Monoclinic MoFeIn6 from first principles

This crystal was modelled from MoFeGa6 (C2/m; itself made from TcPt3 by substitution) by replacing Ga by In.

Structure relaxed by PBEsol in the program GPAW.

Computing times, on virtual CPUs of a shared server
Method | k-points | One run
PBEsol (GPAW) | 11×11×5 | 8.8 min on 8 CPUs
One run is the wall time to compute the 8-atom cell from scratch, at fixed geometry with those k-points, plus any analysis of its bands, orbitals and charges, which differs between methods.

A machine-learned potential finds that this structure, once disturbed, distorts and gains at least 109 meV per atom. The density of states is a broadened average over interpolated bands, and can be 20% or more from the value at the Fermi level itself. The spins were started parallel, and another order may lie lower.

Method | Formation energy (eV/atom) | Spin moment per atom (μB) | Volume per atom (Å³) | Density of states at E_F (states/eV per atom)
PBEsol | 0.282 | 0.31 | 19.61 | 0.58

It has no band gap in PBEsol, and the states at the Fermi level are mainly Fe d and Mo d. The machine-learned potential SevenNet-l3i5 has no result, as it relaxes the crystal to another structure.

In PBEsol it is unstable against its elements.

The crystal is monoclinic (C2/m). Its primitive cell in extended XYZ format, in Å:
8
Lattice="5.2288 -1.9518 -0.2145 5.2288 1.9518 -0.2145 -4.3587 0 7.8666" pbc="T T T"
Fe -2.179 0 3.933
In 4.894 0 4.596
In -1.235 0 6.766
In 1.836 0 5.673
In 7.334 0 0.671
In 1.205 0 2.841
In 4.263 0 1.764
Mo 0 0 0